Relaxed structures: InN

The amount of S in InN was varied, by putting it in place of one N atom in cells of 48, 32 and 16 atoms. In each cell the atoms and the lattice relaxed.

S substituting for N in InN (P63mc), 4.17% S, relaxed in PBEsol:
{"group": "R3", "cell": {"a": 12.339, "c": 17.302}, "sites": [["In", "3a", 0, 0, 0.0002], ["In", "3a", 0, 0, 0.314], ["In", "3a", 0, 0, 0.665], ["In", "9b", 0.0001, 0.5003, 0.6658], ["In", "9b", 0.0012, 0.3338, 0.1681], ["In", "9b", 0.0018, 0.5005, 0.0023], ["In", "9b", 0.003, 0.8383, 0.8338], ["In", "9b", 0.1425, 0.6669, 0.1738], ["In", "9b", 0.1659, 0.3351, 0.6682], ["In", "9b", 0.1681, 0.1652, 0.1639], ["N", "3a", 0, 0, 0.1266], ["N", "3a", 0, 0, 0.7907], ["N", "9b", 0.0001, 0.831, 0.6296], ["N", "9b", 0.0002, 0.8304, 0.2898], ["N", "9b", 0.0004, 0.3346, 0.9604], ["N", "9b", 0.0013, 0.4988, 0.4601], ["N", "9b", 0.0039, 0.5016, 0.7917], ["N", "9b", 0.1665, 0.1662, 0.9598], ["N", "9b", 0.1688, 0.3385, 0.4609], ["S", "3a", 0, 0, 0.4592]]}

S substituting for N in InN (P63mc), 6.25% S, relaxed in PBEsol:
32
Lattice="0 5.7985 -6.1913 0 5.7971 6.1899 7.1461 -5.7978 0.0007" pbc="T T T"
N 1.787 5.081 -5.186
In 7.145 -0.06 -4.157
N 3.595 2.269 -4.112
N 7.124 -0.7 -2.089
In 7.113 2.924 -2.083
N 3.595 5.098 -2.09
N 3.622 -0.701 -2.019
In 0.008 2.924 -2.032
In 3.565 2.924 -2.032
In 1.787 5.94 -1.326
In 1.787 -0.05 -1.072
N 1.787 2.134 -1.066
N 1.787 8.071 -1.074
In 5.394 0.034 -0.996
N 5.356 2.21 -1.027
In 5.326 5.832 -0.996
In 5.387 -2.88 1.023
N 5.357 -0.71 1.027
In 1.787 2.557 1.035
In 5.332 2.918 1.022
S 1.787 5.082 1.032
N 5.362 5.088 1.027
In 1.787 8.679 1.022
In 3.575 -0.061 2.034
N 7.115 -3.671 2.082
N 3.605 2.126 2.081
N 7.124 2.268 2.079
In 6.904 0.141 2.222
In 3.815 5.939 2.221
In 3.606 2.924 4.107
N 7.097 -0.702 4.171
N 5.363 2.209 5.164

S substituting for N in InN (P63mc), 12.5% S, relaxed in PBEsol:
16
Lattice="-1.7914 -5.8945 -3.1291 1.8142 -5.8945 3.1159 -3.6228 0.0142 6.255" pbc="T T T"
In -1.804 -5.918 -1.04
N -1.777 -6.615 1.027
In -1.808 -2.905 1.016
In -1.772 -8.8 1.051
N -0.02 -9.616 2.093
N -0.008 -3.562 2.086
In -3.402 -5.804 2.166
In -0.205 -5.707 2.2
N 0.025 -6.615 4.148
In -3.598 -8.818 4.159
N -3.616 -6.597 4.169
In -3.633 -3.259 4.179
In -1.774 -5.804 4.986
N -1.783 -9.543 5.168
N -1.773 -3.649 5.211
S -1.841 -6.645 7.308
